Relaxed structures: TiO2

The crystal structure of TiO2 was changed from P63/mmc to P6222, rutile, P3221 or P41212. The composition was held, and the atoms and the lattice relaxed within each structure's symmetry.

TiO2 (P63/mmc), relaxed in AM05 (VASP):
{"group": "P6_3/mmc", "cell": {"a": 5.905, "c": 9.628}, "sites": [["O", "2c", "1/3", "2/3", 0.25], ["O", "6g", 0, 0.5, 0], ["Ti", "4f", "1/3", "2/3", 0.0623]]}

TiO2 (P63/mmc), relaxed in LDA (CP2K):
{"group": "P6_3/mmc", "cell": {"a": 5.854, "c": 9.538}, "sites": [["O", "2c", "1/3", "2/3", 0.25], ["O", "6g", 0, 0.5, 0], ["Ti", "4f", "1/3", "2/3", 0.0622]]}

TiO2 (P6222), started as P6222, relaxed in AM05 (VASP):
{"group": "P6_222", "cell": {"a": 5.721, "c": 6.28}, "sites": [["O", "6j", 0.2132, 0.4264, 0.5], ["Ti", "3c", 0, 0.5, "2/3"]]}

TiO2 (I41/amd), relaxed in AM05 (VASP):
{"group": "I4_1/amd", "origin": 2, "cell": {"a": 5.902, "c": 8.349}, "sites": [["O", "8c", 0, 0, 0], ["Ti", "4a", 0, 0.25, 0.875]]}

TiO2 (started in I41/amd), relaxed in LDA (CP2K):
{"group": "Fd-3m", "origin": 2, "cell": {"a": 8.273}, "sites": [["O", "16c", 0, 0, 0], ["Ti", "8a", 0.125, 0.125, 0.125]]}
